Crystal record: VRuO3 (R3c)

VRuO3 was modelled from BiRuO3 (R3c; itself made from BiFeO3 by substitution) by replacing Bi by V.

How was it computed?
We optimised the atoms and lattice with plane-wave PBE in Quantum ESPRESSO, keeping the symmetry. For comparison we relaxed it with the machine-learned potential PET-OMat-S.

Computing times, on virtual CPUs of a shared server
Method | k-points | One run
PBE (Quantum ESPRESSO) | 7×7×7 | 2 min on 8 CPUs
PET-OMat-S | n/a | under 1 s on 1 CPU
One run is the wall time to compute the 10-atom cell from scratch, at fixed geometry with those k-points, plus any analysis of its bands, orbitals and charges, which differs between methods.

The cell's proportions changed by 39% as it relaxed. A machine-learned potential finds that this structure, once disturbed, distorts and gains at least 11 meV per atom. PBE often misses the gap of magnetic compounds like this one. Bulk VRuO3 was computed with parallel spins. At its relaxed geometry under PBE, one antiparallel start ends about 65 meV per magnetic atom higher, and no other order was tried.

Where are the atoms?
Trigonal, R3c (No. 161, hexagonal axes), with a = 4.857 Å, c = 14.864 Å
O 18b (0.0135, 0.3301, 0.0510)
Ru 6a (0, 0, 0.2946)
V 6a (0, 0, 0.4755)

V has 6 O at 1.93 to 2.09 Å; Ru has 6 O at 2.04 to 2.08 Å.

What is known of its stability?
At 0 K, PET-OMat-S finds it unstable against strain.

What does the calculation predict?
Property | PBE | PET-OMat-S
Formation energy (eV/atom) | −1.572 | n/a
Spin moment per atom (μB) | 0.20 | n/a
Volume per atom (Å³) | 10.12 | 10.48

It has no band gap in PBE.